Relaxed structures: K2NaGaI4

In K2NaGaI4, every K atom was replaced by Rb or Cs. Each began in the structure of K2NaGaI4, and the atoms and the lattice relaxed within its symmetry.

K2NaGaI4 (P2/m), relaxed in vdW-DF3-opt1 (Quantum ESPRESSO):
{"group": "P2/m", "cell": {"a": 8.213, "b": 4.721, "c": 8.242, "beta": 109.24}, "sites": [["Ga", "1g", 0.5, 0, 0.5], ["I", "2m", 0.2394, 0, 0.7283], ["I", "2n", 0.2528, 0.5, 0.2695], ["K", "1a", 0, 0, 0], ["K", "1e", 0.5, 0.5, 0], ["Na", "1f", 0, 0.5, 0.5]]}

K2NaGaI4 (P2/m), relaxed in r2SCAN+SOC (our DFT code):
{"group": "P2/m", "cell": {"a": 8.36, "b": 4.81, "c": 8.384, "beta": 109.29}, "sites": [["Ga", "1g", 0.5, 0, 0.5], ["I", "2m", 0.239, 0, 0.7282], ["I", "2n", 0.2524, 0.5, 0.2697], ["K", "1a", 0, 0, 0], ["K", "1e", 0.5, 0.5, 0], ["Na", "1f", 0, 0.5, 0.5]]}

K2NaGaI4 (P2/m), relaxed in HSE03 (VASP):
{"group": "P2/m", "cell": {"a": 8.412, "b": 4.846, "c": 8.431, "beta": 109.34}, "sites": [["Ga", "1g", 0.5, 0, 0.5], ["I", "2m", 0.239, 0, 0.7278], ["I", "2n", 0.2526, 0.5, 0.2701], ["K", "1a", 0, 0, 0], ["K", "1e", 0.5, 0.5, 0], ["Na", "1f", 0, 0.5, 0.5]]}

Rb2NaGaI4 (P2/m), relaxed in PBEsol (our DFT code):
{"group": "P2/m", "cell": {"a": 8.367, "b": 4.812, "c": 8.477, "beta": 109.06}, "sites": [["Ga", "1g", 0.5, 0, 0.5], ["I", "2m", 0.2371, 0, 0.7154], ["I", "2n", 0.2596, 0.5, 0.2837], ["Na", "1f", 0, 0.5, 0.5], ["Rb", "1a", 0, 0, 0], ["Rb", "1e", 0.5, 0.5, 0]]}

Rb2NaGaI4 (P2/m), relaxed in r2SCAN+SOC (our DFT code):
{"group": "P2/m", "cell": {"a": 8.513, "b": 4.897, "c": 8.614, "beta": 109.08}, "sites": [["Ga", "1g", 0.5, 0, 0.5], ["I", "2m", 0.2354, 0, 0.7171], ["I", "2n", 0.2563, 0.5, 0.2812], ["Na", "1f", 0, 0.5, 0.5], ["Rb", "1a", 0, 0, 0], ["Rb", "1e", 0.5, 0.5, 0]]}

Rb2NaGaI4 (P2/m), relaxed in HSE03 (VASP):
{"group": "P2/m", "cell": {"a": 8.569, "b": 4.94, "c": 8.647, "beta": 109.2}, "sites": [["Ga", "1g", 0.5, 0, 0.5], ["I", "2m", 0.2357, 0, 0.7174], ["I", "2n", 0.2562, 0.5, 0.2811], ["Na", "1f", 0, 0.5, 0.5], ["Rb", "1a", 0, 0, 0], ["Rb", "1e", 0.5, 0.5, 0]]}

Rb2NaGaI4 (P2/m), relaxed in HSE06 (VASP):
{"group": "P2/m", "cell": {"a": 8.564, "b": 4.935, "c": 8.644, "beta": 109.19}, "sites": [["Ga", "1g", 0.5, 0, 0.5], ["I", "2m", 0.2356, 0, 0.7175], ["I", "2n", 0.2561, 0.5, 0.281], ["Na", "1f", 0, 0.5, 0.5], ["Rb", "1a", 0, 0, 0], ["Rb", "1e", 0.5, 0.5, 0]]}

Cs2NaGaI4 (P2/m), relaxed in PBEsol (our DFT code):
{"group": "P2/m", "cell": {"a": 8.512, "b": 4.891, "c": 8.757, "beta": 108.72}, "sites": [["Cs", "1a", 0, 0, 0], ["Cs", "1e", 0.5, 0.5, 0], ["Ga", "1g", 0.5, 0, 0.5], ["I", "2m", 0.2334, 0, 0.7034], ["I", "2n", 0.2639, 0.5, 0.2958], ["Na", "1f", 0, 0.5, 0.5]]}

Cs2NaGaI4 (P2/m), relaxed in vdW-DF3-opt1 (Quantum ESPRESSO):
{"group": "P2/m", "cell": {"a": 8.472, "b": 4.859, "c": 8.789, "beta": 108.47}, "sites": [["Cs", "1a", 0, 0, 0], ["Cs", "1e", 0.5, 0.5, 0], ["Ga", "1g", 0.5, 0, 0.5], ["I", "2m", 0.2317, 0, 0.7042], ["I", "2n", 0.2612, 0.5, 0.2942], ["Na", "1f", 0, 0.5, 0.5]]}

Cs2NaGaI4 (P2/m), relaxed in r2SCAN+SOC (our DFT code):
{"group": "P2/m", "cell": {"a": 8.667, "b": 4.984, "c": 8.943, "beta": 108.66}, "sites": [["Cs", "1a", 0, 0, 0], ["Cs", "1e", 0.5, 0.5, 0], ["Ga", "1g", 0.5, 0, 0.5], ["I", "2m", 0.2312, 0, 0.7041], ["I", "2n", 0.2608, 0.5, 0.2946], ["Na", "1f", 0, 0.5, 0.5]]}

Cs2NaGaI4 (P2/m), relaxed in HSE03 (VASP):
{"group": "P2/m", "cell": {"a": 8.732, "b": 5.03, "c": 8.93, "beta": 108.88}, "sites": [["Cs", "1a", 0, 0, 0], ["Cs", "1e", 0.5, 0.5, 0], ["Ga", "1g", 0.5, 0, 0.5], ["I", "2m", 0.232, 0, 0.7054], ["I", "2n", 0.2604, 0.5, 0.2935], ["Na", "1f", 0, 0.5, 0.5]]}

Cs2NaGaI4 (P2/m), relaxed in HSE06 (VASP):
{"group": "P2/m", "cell": {"a": 8.73, "b": 5.027, "c": 8.93, "beta": 108.87}, "sites": [["Cs", "1a", 0, 0, 0], ["Cs", "1e", 0.5, 0.5, 0], ["Ga", "1g", 0.5, 0, 0.5], ["I", "2m", 0.2319, 0, 0.7054], ["I", "2n", 0.2603, 0.5, 0.2935], ["Na", "1f", 0, 0.5, 0.5]]}

Rb2NaGaI4 (P2/m), held on the lattice of K2NaGaI4, relaxed in r2SCAN (our DFT code):
{"group": "P2/m", "cell": {"a": 8.356, "b": 4.809, "c": 8.383, "beta": 109.28}, "sites": [["Ga", "1g", 0.5, 0, 0.5], ["I", "2m", 0.2346, 0, 0.7161], ["I", "2n", 0.256, 0.5, 0.282], ["Na", "1f", 0, 0.5, 0.5], ["Rb", "1a", 0, 0, 0], ["Rb", "1e", 0.5, 0.5, 0]]}

Rb2NaGaI4 (P2/m), held on the lattice of K2NaGaI4, relaxed in PBEsol (our DFT code):
{"group": "P2/m", "cell": {"a": 8.224, "b": 4.733, "c": 8.267, "beta": 109.26}, "sites": [["Ga", "1g", 0.5, 0, 0.5], ["I", "2m", 0.2362, 0, 0.7148], ["I", "2n", 0.2588, 0.5, 0.284], ["Na", "1f", 0, 0.5, 0.5], ["Rb", "1a", 0, 0, 0], ["Rb", "1e", 0.5, 0.5, 0]]}

Rb2NaGaI4 (P2/m), held on the lattice of K2NaGaI4, relaxed in r2SCAN+SOC (our DFT code):
{"group": "P2/m", "cell": {"a": 8.36, "b": 4.81, "c": 8.384, "beta": 109.29}, "sites": [["Ga", "1g", 0.5, 0, 0.5], ["I", "2m", 0.2346, 0, 0.7162], ["I", "2n", 0.256, 0.5, 0.282], ["Na", "1f", 0, 0.5, 0.5], ["Rb", "1a", 0, 0, 0], ["Rb", "1e", 0.5, 0.5, 0]]}

Rb2NaGaI4 (P2/m), held on the lattice of K2NaGaI4, relaxed in HSE03 (VASP):
{"group": "P2/m", "cell": {"a": 8.412, "b": 4.846, "c": 8.431, "beta": 109.34}, "sites": [["Ga", "1g", 0.5, 0, 0.5], ["I", "2m", 0.2348, 0, 0.7164], ["I", "2n", 0.2559, 0.5, 0.2819], ["Na", "1f", 0, 0.5, 0.5], ["Rb", "1a", 0, 0, 0], ["Rb", "1e", 0.5, 0.5, 0]]}

Rb2NaGaI4 (P2/m), held on the lattice of K2NaGaI4, relaxed in HSE06 (VASP):
{"group": "P2/m", "cell": {"a": 8.412, "b": 4.844, "c": 8.431, "beta": 109.33}, "sites": [["Ga", "1g", 0.5, 0, 0.5], ["I", "2m", 0.2347, 0, 0.7164], ["I", "2n", 0.2558, 0.5, 0.2818], ["Na", "1f", 0, 0.5, 0.5], ["Rb", "1a", 0, 0, 0], ["Rb", "1e", 0.5, 0.5, 0]]}
